Crystal record: YV2O6 (P-31m)

YV2O6 was derived from YMn2O6 (P-31m) by replacing Mn by V.

Structure relaxed by r2SCAN in the program VASP. Relaxed separately: PBEsol (VASP) and the machine-learned potential PET-OMat-S.

Computing times, on virtual CPUs of a shared Intel Xeon server
Method | k-points | One run
r2SCAN (VASP) | 7×7×6 | not given
PBEsol (VASP) | 7×7×6 | not given
TPSS (VASP) | 7×7×6 | not given
PET-OMat-S | n/a | under 1 s on 1 CPU
PBEsol+DMFT (w2dynamics) | 10×10×10 | 8.2 min on 8 CPUs
One run is the wall time to compute the 9-atom cell from scratch, at fixed geometry with those k-points, plus any analysis of its bands, orbitals and charges, which differs between methods. DMFT's k-points and times are for primitive cells, which can have fewer atoms, and one run covers its bands and all the iterations of its loop.

A machine-learned potential finds that this structure, once disturbed, distorts and gains at least 13 meV per atom. r2SCAN often misses the gap of magnetic compounds like this one. Optical values are for the mean permittivity over polarisations, from direct transitions, broadened by 0.1 eV or more, and lack excitons, local fields and phonons. They have a k-mesh of their own (10×10×8), which can leave them a few per cent off. In tests on transparent crystals, the index at 589 nm was typically 11% too high in PBEsol and 6% too high in r2SCAN. Where d or f shells are partly filled, semilocal DFT can put their empty levels several eV too low, or make an insulator a metal, and the spectrum is then far off. In tests on known crystals, the index and extinction at 193 nm were typically 0.1 off, and at times 0.6. Bulk YV2O6 was computed with parallel spins. At its relaxed geometry under PBEsol, one antiparallel start ends about 50 meV per magnetic atom higher, and no other order was tried.

The crystal is trigonal (P-31m). Its primitive cell in POSCAR format:
YV2O6
1.0
4.9686 0 0
-2.4843 4.3029 0
0 0 4.8414
O V Y
6 2 1
Direct
0.3673 0 0.285
0.6327 0 0.715
0 0.3673 0.285
0 0.6327 0.715
0.6327 0.6327 0.285
0.3673 0.3673 0.715
0.3333 0.6667 0.5
0.6667 0.3333 0.5
0 0 0

Y has 6 O at 2.29 Å; V has 6 O at 1.89 Å.

Formation energy (eV/atom): r2SCAN gives −3.002, PBEsol gives −2.804
Spin moment per atom (μB): r2SCAN gives 0.11, PBEsol gives 0.11
Volume per atom (Å³): r2SCAN gives 11.50, PBEsol gives 11.37, PET-OMat-S gives 11.91
Reflectance at 589 nm (%): r2SCAN gives 21.4, PBEsol gives 26.2
Refractive index at 589 nm: r2SCAN gives 2.72, PBEsol gives 3.10
Extinction coefficient at 193 nm: r2SCAN gives 1.63, PBEsol gives 1.77

It has no band gap in r2SCAN. The hybrid HSE06 in the program VASP has no result, as it failed a test of convergence. Dynamical mean-field theory (PBEsol+DMFT in w2dynamics; U = 5.8 eV and J = 0.64 eV on V d; a static U of 8 eV on O p) describes the paramagnet at 600 K. Such results depend on U and J, and some true Mott insulators stay metals. The paramagnet is a Fermi liquid. It has a mass enhancement of 1.8 and no large unscreened d moment.

At 0 K, PET-OMat-S finds it unstable against strain.